Computed properties of RhCuAg7 (Imm2)

RhCuAg7 was derived from RhCu8 (I4/mmm) by replacing 87.5% of the Cu by Ag in an ordered pattern.

Method
The geometry is from r2SCAN (our DFT code, 500 eV cutoff) under symmetry constraints. Values from the hybrid HSE06 (our DFT code), PBEsol (our DFT code) and the machine-learned potential MACE-MPA-0 follow a separate relaxation.

Computing times, on virtual CPUs of a shared AMD EPYC server
Method | k-points | One run
r2SCAN (our DFT code) | 9×9×9 | 4.3 min on 1 CPU
r2SCAN (VASP) | 9×9×9 | not given
PBEsol (our DFT code) | 9×9×9 | 3.1 min on 1 CPU
r2SCAN+SOC (our DFT code) | 9×9×9 | 2 min on 6 CPUs
HSE06 (our DFT code) | 9×9×9 | 2.1 min on 16 CPUs
MACE-MPA-0 | n/a | under 1 s on 1 CPU
One run is the wall time to compute the 9-atom cell from scratch, at fixed geometry with those k-points, plus any analysis of its bands, orbitals and charges, which differs between methods.

HSE06 tends to make a metal's bands too wide and its moments too large, so a GGA is often nearer to measurement. The density of states is a broadened average over interpolated bands, and can be 20% or more from the value at the Fermi level itself.

Structure
Orthorhombic, Imm2 (No. 44), with a = 4.073 Å, b = 8.483 Å, c = 8.453 Å
Ag 4d (0, 0.338, 0.331), 4d (0, 0.332, 0.663), 4d (0, 0.335, 0.003), 2a (0, 0, 0.334)
Cu 2a (0, 0, 0.678)
Rh 2a (0, 0, 0.993)

Stability
At 0 K, PBEsol finds no imaginary vibration at the zone centre. In r2SCAN it is unstable against its elements.

Properties
Property | r2SCAN | HSE06 | PBEsol | MACE-MPA-0
Formation energy (eV/atom) | 0.110 | 0.100 | 0.113 | 0.102
Volume per atom (Å³) | 16.22 | 16.58 | 15.71 | 16.92
Bulk modulus (GPa) | n/a | n/a | 135 | 97
Density of states within 0.4 eV of E_F (states/eV per atom) | 0.40 | 0.29 | 0.45 | n/a
Shear modulus (GPa) | n/a | n/a | 38 | 33
Debye temperature from elasticity (K) | n/a | n/a | 252 | 236

It has no band gap in r2SCAN. It has none in HSE06 either.